Monoclinic AgVO3 from first principles

The starting structure is Materials Project mp-559736.

VASP relaxed the atoms and the lattice in PBE+U, with PBE PAW potentials (O, V_pv, Ag), a 520 eV cutoff, Gaussian smearing of 0.05 eV, U = 3.25 eV on V d and 6×3×6 k-points along the computed cell's own vectors. r2SCAN was run once at that geometry, with no U, from the same starting spins. The spins are collinear and spin–orbit coupling is left out, so no moment has an orbital part. An atom's moment is the part within a sphere round it, so the atoms' moments needn't add up to the cell's.

Computing times, on virtual CPUs of a shared Intel Xeon server
Method | k-points | Work | Runs | Total CPU time
PBE+U (VASP) | 6×3×6 | 1 cell of 20 atoms, relaxed | 6 | 5.2 h
r2SCAN (VASP) | 6×3×6 | 1 cell of 20 atoms, fixed geometry | 1 | 2.4 h
A total includes any relaxation, mostly from another method's geometry, and further runs for band edges, spin states, other properties or references, whose cells and meshes can differ.

The PBE+U formation energy is against the pure elements, each relaxed by the same method but with no U on V. It includes the fitted corrections of Wang et al. (2021) that the Materials Project uses: −0.687 eV for each O and −1.700 eV for each V. In a test on known compounds, such values lay typically 0.05 eV per atom from measured enthalpies, and over 0.18 in one case of ten. It doesn't show whether the crystal is stable against other compounds.

Net spin moment of the 20-atom cell: PBE+U gives 0.00 μB, r2SCAN gives 0.00 μB
Formation energy: PBE+U gives −1.744 eV/atom
Volume: PBE+U gives 13.14 Å³ per atom

In PBE+U the state given has no atom with a moment of 0.1 μB or more, and a gap at the computed k-points. Its spins started with sizes of 3 μB on V. The crystal was first relaxed from a start with parallel spins, and two other patterns of signs were then tried at that geometry. Both ended with much the same moments as the first. An order that wasn't tried may lie lower. The relaxation kept the symmetry of the atoms and their starting spins. Any distortions of under 0.02 Å were then averaged out.

The crystal is monoclinic (Cm). Its 20-atom cell in JSON:
{"lattice_angstrom": [[0.0, 3.6244, 0.0], [-2.0733, 0.0, 7.8562], [9.2315, -1.8122, -0.0139]], "species": ["O", "O", "O", "O", "O", "O", "O", "O", "O", "O", "O", "O", "V", "V", "V", "V", "Ag", "Ag", "Ag", "Ag"], "fractional": [[0.6507, 0.2998, 0.3014], [0.743, 0.7703, 0.4859], [0.4054, 0.3917, 0.8108], [0.1189, 0.0199, 0.2378], [0.3523, 0.7076, 0.7047], [0.8857, 0.9825, 0.7714], [0.8117, 0.5031, 0.6233], [0.2569, 0.2394, 0.5138], [0.1913, 0.5068, 0.3826], [0.9672, 0.7518, 0.9343], [0.0372, 0.2482, 0.0745], [0.5952, 0.6089, 0.1904], [0.3205, 0.4338, 0.641], [0.8751, 0.7665, 0.7502], [0.6806, 0.5698, 0.3611], [0.13, 0.2366, 0.26], [0.2502, 0.959, 0.5003], [0.0004, 0.4974, 0.0007], [0.4532, 0.1341, 0.9065], [0.5499, 0.8701, 0.0997]]}

Spin moments in μB, in the same order of atoms:
PBE+U: 0.00 0.00 0.00 0.00 0.00 0.00 0.00 0.00 0.00 0.00 0.00 0.00 0.00 0.00 0.00 0.00 0.00 0.00 0.00 0.00
r2SCAN: 0.00 0.00 0.00 0.00 0.00 0.00 0.00 0.00 0.00 0.00 0.00 0.00 0.00 0.00 0.00 0.00 0.00 0.00 0.00 0.00